Computed properties of SrPd2InSn (P4/nmm)

The starting structure is a calculated one from the Open Quantum Materials Database.

Structure relaxed by PBEsol in our DFT code. Also run on that structure: the hybrid HSE06 (our DFT code). Relaxed separately: the machine-learned potential SevenNet-l3i5 and r2SCAN (our DFT code).

Computing times, on virtual CPUs of a shared AMD EPYC server
Method | k-points | One run
PBEsol (our DFT code) | 7×7×3 | 33 s on 1 CPU
r2SCAN (our DFT code) | 7×7×3 | 31 s on 1 CPU
TASK (VASP) | 7×7×3 | not given
HSE06 (our DFT code) | 7×7×3 | 57 s on 6 CPUs
SevenNet-l3i5 | n/a | under 1 s on 1 CPU
One run is the wall time to compute the 10-atom cell from scratch, at fixed geometry with those k-points, plus any analysis of its bands, orbitals and charges, which differs between methods.

HSE06 tends to make a metal's bands too wide and its moments too large, so a GGA is often nearer to measurement. The density of states is a broadened average over interpolated bands, and can be 20% or more from the value at the Fermi level itself.

Property | Method and value
Formation energy (eV/atom) | PBEsol gives −0.694, SevenNet-l3i5 gives −0.693, r2SCAN gives −0.739
Volume per atom (Å³) | PBEsol gives 22.78, SevenNet-l3i5 gives 24.06, r2SCAN gives 23.34
Density of states at E_F (states/eV per atom) | PBEsol gives 0.57, HSE06 gives 0.47, r2SCAN gives 0.53
Highest phonon at Γ (cm⁻¹) | PBEsol gives 192, SevenNet-l3i5 gives 153, r2SCAN gives 183

It has no band gap in PBEsol. It has none in HSE06 either.

At 0 K, PBEsol finds a vibration that is very soft or unstable.

The crystal is tetragonal (P4/nmm). Its primitive cell in POSCAR format:
SrPd2InSn
1.0
4.6058 0 0
0 4.6058 0
0 0 10.7377
Sr Pd In Sn
2 4 2 2
Direct
0.5 0 0.2414
0 0.5 0.7586
0 0 0
0.5 0.5 0
0.5 0 0.6346
0 0.5 0.3654
0 0 0.5
0.5 0.5 0.5
0.5 0 0.8784
0 0.5 0.1216